Relaxed structures: AgAl3

In AgAl3, every Al atom was replaced by Mo or Pt. Each began in the structure of AgAl3, and the atoms and the lattice relaxed within its symmetry.

AgAl3 (Pm-3m), relaxed in TPSS (VASP):
{"group": "Pm-3m", "cell": {"a": 4.045}, "sites": [["Ag", "1a", 0, 0, 0], ["Al", "3c", 0, 0.5, 0.5]]}

AgMo3 (Pm-3m), relaxed in TPSS (VASP):
{"group": "Pm-3m", "cell": {"a": 3.976}, "sites": [["Ag", "1a", 0, 0, 0], ["Mo", "3c", 0, 0.5, 0.5]]}

AgPt3 (Pm-3m), relaxed in TPSS (VASP):
{"group": "Pm-3m", "cell": {"a": 3.968}, "sites": [["Ag", "1a", 0, 0, 0], ["Pt", "3c", 0, 0.5, 0.5]]}

AgMo3 (Pm-3m), held on the lattice of AgAl3, relaxed in PBEsol (VASP):
{"group": "Pm-3m", "cell": {"a": 4.034}, "sites": [["Ag", "1a", 0, 0, 0], ["Mo", "3c", 0, 0.5, 0.5]]}

AgMo3 (Pm-3m), held on the lattice of AgAl3, relaxed in LDA (GPAW):
{"group": "Pm-3m", "cell": {"a": 3.999}, "sites": [["Ag", "1a", 0, 0, 0], ["Mo", "3c", 0, 0.5, 0.5]]}

AgMo3 (Pm-3m), held on the lattice of AgAl3, relaxed in TPSS (VASP):
{"group": "Pm-3m", "cell": {"a": 4.046}, "sites": [["Ag", "1a", 0, 0, 0], ["Mo", "3c", 0, 0.5, 0.5]]}
